Relaxed structures: Mg4Ta2O9

In Mg4Ta2O9, every Ta atom was replaced by V, As, Sb or Bi. Each began in the structure of Mg4Ta2O9, and the atoms and the lattice relaxed within its symmetry.

Mg4Ta2O9 (P-3c1), relaxed in PBE:
{"group": "P-3c1", "cell": {"a": 5.207, "c": 14.174}, "sites": [["Mg", "4d", "1/3", "2/3", 0.0166], ["Mg", "4d", "1/3", "2/3", 0.3087], ["O", "6f", 0, 0.288, 0.25], ["O", "12g", 0.0287, 0.3453, 0.9152], ["Ta", "4c", 0, 0, 0.1428]]}

Mg4As2O9 (P-3c1), held on the lattice of Mg4Ta2O9, relaxed in PBE:
{"group": "P-3c1", "cell": {"a": 5.207, "c": 14.174}, "sites": [["As", "4c", 0, 0, 0.1497], ["Mg", "4d", "1/3", "2/3", 0.029], ["Mg", "4d", "1/3", "2/3", 0.3131], ["O", "6f", 0, 0.2736, 0.25], ["O", "12g", 0.0283, 0.3262, 0.9084]]}
